Relaxed structures: Tl2MnBr6

In Tl2MnBr6, a fraction x of the Br atoms was replaced by Cl. Every composition used one cell of 9 atoms with 6 of these sites, and the atoms and the lattice relaxed.

Tl2MnBr6 (Fm-3m), spin-polarized, relaxed in LDA (GPAW):
{"group": "Fm-3m", "cell": {"a": 9.806}, "sites": [["Br", "24e", 0, 0, 0.2436], ["Mn", "4a", 0, 0, 0], ["Tl", "8c", 0.25, 0.25, 0.25]]}

Tl2MnBr6 (Fm-3m), spin-polarized, relaxed in r2SCAN (GPAW):
{"group": "Fm-3m", "cell": {"a": 10.259}, "sites": [["Br", "24e", 0, 0, 0.2388], ["Mn", "4a", 0, 0, 0], ["Tl", "8c", 0.25, 0.25, 0.25]]}

Tl2MnBr4Cl2 (I4/mmm), spin-polarized, relaxed in LDA (GPAW):
{"group": "I4/mmm", "cell": {"a": 6.948, "c": 9.291}, "sites": [["Br", "8h", 0.2443, 0.2443, 0], ["Cl", "4e", 0, 0, 0.2378], ["Mn", "2a", 0, 0, 0], ["Tl", "4d", 0, 0.5, 0.25]]}

Tl2MnBr2Cl4 (I4/mmm), spin-polarized, relaxed in LDA (GPAW):
{"group": "I4/mmm", "cell": {"a": 6.656, "c": 9.609}, "sites": [["Br", "4e", 0, 0, 0.2499], ["Cl", "8h", 0.2362, 0.2362, 0], ["Mn", "2a", 0, 0, 0], ["Tl", "4d", 0, 0.5, 0.25]]}

Tl2MnBr2Cl4 (I4/mmm), spin-polarized, relaxed in r2SCAN (GPAW):
{"group": "I4/mmm", "cell": {"a": 6.982, "c": 10.003}, "sites": [["Br", "4e", 0, 0, 0.2459], ["Cl", "8h", 0.2303, 0.2303, 0], ["Mn", "2a", 0, 0, 0], ["Tl", "4d", 0, 0.5, 0.25]]}

Tl2MnBrCl5 (I4mm), spin-polarized, relaxed in LDA (GPAW):
{"group": "I4mm", "cell": {"a": 6.617, "c": 9.462}, "sites": [["Br", "2a", 0, 0, 0.2493], ["Cl", "2a", 0, 0, 0.7599], ["Cl", "8c", 0.2379, 0.2379, 0.9992], ["Mn", "2a", 0, 0, 0.9964], ["Tl", "4b", 0, 0.5, 0.2487]]}

Tl2MnBrCl5 (I4mm), spin-polarized, relaxed in r2SCAN (GPAW):
{"group": "I4mm", "cell": {"a": 6.932, "c": 9.869}, "sites": [["Br", "2a", 0, 0, 0.2447], ["Cl", "2a", 0, 0, 0.7646], ["Cl", "8c", 0.2323, 0.2323, 0.9987], ["Mn", "2a", 0, 0, 0.9964], ["Tl", "4b", 0, 0.5, 0.2498]]}

Tl2MnCl6 (Fm-3m), spin-polarized, relaxed in PBEsol (VASP):
{"group": "Fm-3m", "cell": {"a": 9.559}, "sites": [["Cl", "24e", 0, 0, 0.2355], ["Mn", "4a", 0, 0, 0], ["Tl", "8c", 0.25, 0.25, 0.25]]}

Tl2MnCl6 (Fm-3m), spin-polarized, relaxed in LDA (GPAW):
{"group": "Fm-3m", "cell": {"a": 9.298}, "sites": [["Cl", "24e", 0, 0, 0.2398], ["Mn", "4a", 0, 0, 0], ["Tl", "8c", 0.25, 0.25, 0.25]]}

Tl2MnCl6 (Fm-3m), spin-polarized, relaxed in r2SCAN (GPAW):
{"group": "Fm-3m", "cell": {"a": 9.724}, "sites": [["Cl", "24e", 0, 0, 0.2344], ["Mn", "4a", 0, 0, 0], ["Tl", "8c", 0.25, 0.25, 0.25]]}
